Relaxed structures: ZnAl3

Films of ZnAl3 with (010) faces were cut to different thicknesses. Each has the bulk's composition, and bare surfaces. Indices refer to the conventional cell of the ordered crystal (C2/m). On the cubic axes of the simpler crystal in which Al and Zn aren't told apart, (010) is of the type {110}. The in-plane lattice was held at the bulk's, and all atoms relaxed.

The (010) surface of ZnAl3 (C2/m), 4.2 Å film, relaxed in PBEsol:
12
Lattice="9.3327 -0.0118 0 -0.8452 4.7855 0 0 0 15.814" pbc="T T F"
Al 4.666 -0.006 6.497
Al 2.097 1.226 6.508
Al 6.391 3.547 6.508
Zn -0.423 2.393 6.583
Zn 0 0 7.907
Al 6.839 1.141 7.907
Al 4.244 2.387 7.907
Al 1.648 3.633 7.907
Zn -0.423 2.393 9.231
Al 4.666 -0.006 9.317
Al 2.097 1.226 9.306
Al 6.391 3.547 9.306

The (010) surface of ZnAl3 (C2/m), 4.2 Å film, relaxed in r2SCAN:
12
Lattice="9.2952 -0.0132 0 -0.8425 4.7758 0 0 0 15.814" pbc="T T F"
Al 4.648 -0.007 6.506
Al 2.098 1.221 6.512
Al 6.354 3.541 6.512
Zn -0.421 2.388 6.574
Zn 0 0 7.907
Al 6.805 1.141 7.907
Al 4.226 2.381 7.907
Al 1.647 3.622 7.907
Zn -0.421 2.388 9.24
Al 4.648 -0.007 9.308
Al 2.098 1.221 9.302
Al 6.354 3.541 9.302

The (010) surface of ZnAl3 (C2/m), 5.6 Å film, relaxed in PBEsol:
16
Lattice="9.3327 -0.0118 0 -0.8452 4.7855 0 0 0 17.221" pbc="T T F"
Al 4.666 -0.006 6.499
Al 2.106 1.234 6.527
Al 6.382 3.54 6.527
Zn -0.423 2.393 6.764
Zn 0 0 7.66
Al 6.844 1.15 7.871
Al 4.244 2.387 7.867
Al 1.644 3.623 7.871
Al 2.067 1.23 9.349
Al 6.421 3.543 9.349
Al 4.666 -0.006 9.354
Zn -0.423 2.393 9.561
Zn 0 0 10.456
Al 6.805 1.147 10.694
Al 4.244 2.387 10.722
Al 1.683 3.626 10.694

The (010) surface of ZnAl3 (C2/m), 5.6 Å film, relaxed in r2SCAN:
16
Lattice="9.2952 -0.0132 0 -0.8425 4.7758 0 0 0 17.221" pbc="T T F"
Al 4.648 -0.007 6.522
Al 2.103 1.209 6.525
Al 6.35 3.554 6.525
Zn -0.421 2.388 6.734
Zn 0 0 7.689
Al 6.806 1.164 7.883
Al 4.226 2.381 7.874
Al 1.647 3.599 7.883
Al 4.648 -0.007 9.347
Al 2.068 1.211 9.338
Al 6.385 3.552 9.338
Zn -0.421 2.388 9.532
Zn 0 0 10.487
Al 6.771 1.166 10.696
Al 4.226 2.381 10.699
Al 1.682 3.597 10.696

The (010) surface of ZnAl3 (C2/m), 7.0 Å film, relaxed in PBEsol:
20
Lattice="9.3327 -0.0118 0 -0.8452 4.7855 0 0 0 18.6279" pbc="T T F"
Al 4.666 -0.006 6.552
Al 2.071 1.253 6.559
Al 6.416 3.52 6.559
Zn -0.423 2.393 6.672
Zn 0 0 7.832
Al 6.838 1.162 7.877
Al 4.244 2.387 7.891
Al 1.649 3.612 7.877
Al 4.666 -0.006 9.314
Al 2.04 1.234 9.314
Zn -0.423 2.393 9.314
Al 6.448 3.54 9.314
Al 4.244 2.387 10.737
Zn 0 0 10.796
Al 6.838 1.162 10.751
Al 1.649 3.612 10.751
Zn -0.423 2.393 11.956
Al 4.666 -0.006 12.075
Al 2.071 1.253 12.069
Al 6.416 3.52 12.069

The (010) surface of ZnAl3 (C2/m), 7.0 Å film, relaxed in r2SCAN:
20
Lattice="9.2952 -0.0132 0 -0.8425 4.7758 0 0 0 18.6279" pbc="T T F"
Al 4.648 -0.007 6.576
Al 2.071 1.244 6.578
Al 6.382 3.519 6.578
Zn -0.421 2.388 6.678
Zn 0 0 7.833
Al 6.799 1.17 7.889
Al 4.226 2.381 7.901
Al 1.654 3.593 7.889
Al 4.648 -0.007 9.314
Al 2.047 1.222 9.314
Zn -0.421 2.388 9.314
Al 6.406 3.541 9.314
Al 6.799 1.17 10.739
Al 4.226 2.381 10.727
Al 1.654 3.593 10.739
Zn 0 0 10.795
Zn -0.421 2.388 11.949
Al 4.648 -0.007 12.052
Al 2.071 1.244 12.05
Al 6.382 3.519 12.05

The (010) surface of ZnAl3 (C2/m), 8.4 Å film, relaxed in PBEsol:
24
Lattice="9.3327 -0.0118 0 -0.8452 4.7855 0 0 0 20.0349" pbc="T T F"
Al 4.666 -0.006 6.607
Al 2.061 1.261 6.603
Al 6.426 3.512 6.603
Zn -0.423 2.393 6.756
Zn 0 0 7.791
Al 6.859 1.139 7.86
Al 4.244 2.387 7.873
Al 1.628 3.635 7.86
Al 4.666 -0.006 9.352
Al 2.058 1.236 9.351
Zn -0.423 2.393 9.431
Al 6.429 3.538 9.351
Zn 0 0 10.604
Al 6.852 1.145 10.684
Al 4.244 2.387 10.683
Al 1.636 3.629 10.684
Al 4.666 -0.006 12.162
Al 2.051 1.242 12.175
Zn -0.423 2.393 12.244
Al 6.436 3.531 12.175
Zn 0 0 13.279
Al 6.849 1.119 13.432
Al 4.244 2.387 13.428
Al 1.638 3.654 13.432

The (010) surface of ZnAl3 (C2/m), 8.4 Å film, relaxed in r2SCAN:
24
Lattice="9.2952 -0.0132 0 -0.8425 4.7758 0 0 0 20.0349" pbc="T T F"
Al 4.648 -0.007 6.626
Al 2.064 1.246 6.618
Al 6.388 3.516 6.618
Zn -0.421 2.388 6.744
Zn 0 0 7.814
Al 6.823 1.146 7.881
Al 4.226 2.381 7.899
Al 1.63 3.616 7.881
Al 4.648 -0.007 9.357
Al 2.064 1.223 9.355
Zn -0.421 2.388 9.421
Al 6.389 3.539 9.355
Zn 0 0 10.614
Al 6.81 1.151 10.68
Al 4.226 2.381 10.678
Al 1.643 3.611 10.68
Al 4.648 -0.007 12.136
Al 2.051 1.229 12.154
Zn -0.421 2.388 12.221
Al 6.402 3.534 12.154
Zn 0 0 13.291
Al 6.81 1.128 13.417
Al 4.226 2.381 13.409
Al 1.643 3.634 13.417
